Relaxed structures: MgZnO2

Superlattices of MgZnO2 and MgCdO2 were built with (001) interfaces. Each has n planes of Zn and then n of Cd, and n was varied. Each stands free: its atoms and lattice relaxed, so the two kinds of layer share one in-plane lattice. The two pure crystals are given unstrained, in the same structure.

Mg2ZnCdO4 (P-4m2), 2 + 2 superlattice, relaxed in PBEsol (VASP):
{"group": "P-4m2", "cell": {"a": 3.319, "c": 18.662}, "sites": [["Cd", "2f", 0.5, 0.5, 0.1341], ["Mg", "1a", 0, 0, 0], ["Mg", "1d", 0, 0, 0.5], ["Mg", "2e", 0, 0, 0.268], ["O", "2g", 0, 0.5, 0.2105], ["O", "2g", 0, 0.5, 0.4427], ["O", "2g", 0, 0.5, 0.6745], ["O", "2g", 0, 0.5, 0.9423], ["Zn", "2f", 0.5, 0.5, 0.3841]]}
